Computed properties of Sc3P2Se (Immm)

This crystal was built from Sc3As2Se (Immm) by replacing As by P.

Method
Structure relaxed by r2SCAN in our DFT code. Relaxed separately: PBEsol (our DFT code) and the machine-learned potential MACE-MPA-0.

Computing times, on virtual CPUs of a shared AMD EPYC server
Method | k-points | One run
r2SCAN (our DFT code) | 10×10×10 | 62 s on 1 CPU
PBEsol (our DFT code) | 10×10×10 | 34 s on 1 CPU
r2SCAN+SOC (our DFT code) | 10×10×10 | 1.7 min on 2 CPUs
OFR2 (VASP) | 10×10×10 | not given
HSE06 (our DFT code) | 8×8×8 | 36 s on 6 CPUs
MACE-MPA-0 | n/a | under 1 s on 1 CPU
One run is the wall time to compute the 6-atom cell from scratch, at fixed geometry with those k-points, plus any analysis of its bands, orbitals and charges, which differs between methods.

The formation energy's elemental references include orthorhombic P. The density of states is a broadened average over interpolated bands, and can be 20% or more from the value at the Fermi level itself.

Structure
data_Sc3P2Se
_symmetry_space_group_name_H-M 'Immm'
_symmetry_Int_Tables_number 71
_cell_length_a 3.78
_cell_length_b 5.361
_cell_length_c 11.411
_cell_angle_alpha 90
_cell_angle_beta 90
_cell_angle_gamma 90
loop_
_atom_site_label
_atom_site_fract_x
_atom_site_fract_y
_atom_site_fract_z
Sc1 0 0 0
Sc2 0 0 0.3215
P1 0.5 0 0.1641
Se1 0 0.5 0

Properties
Formation energy (eV/atom): r2SCAN gives −1.831, PBEsol gives −1.673, MACE-MPA-0 gives −1.606
Volume per atom (Å³): r2SCAN gives 19.27, PBEsol gives 18.58, MACE-MPA-0 gives 19.23
Bulk modulus (GPa): PBEsol gives 100, MACE-MPA-0 gives 88
Density of states at E_F (states/eV per atom): r2SCAN gives 0.29, PBEsol gives 0.29
Shear modulus (GPa): PBEsol gives 68, MACE-MPA-0 gives 66
Debye temperature from elasticity (K): PBEsol gives 507, MACE-MPA-0 gives 501
Highest phonon at Γ (cm⁻¹): r2SCAN gives 334, PBEsol gives 341, MACE-MPA-0 gives 312

It has no band gap in r2SCAN, and the states at the Fermi level are mainly Sc d. It has none in HSE06 either.

Stability
At 0 K, r2SCAN finds no imaginary vibration at the zone centre.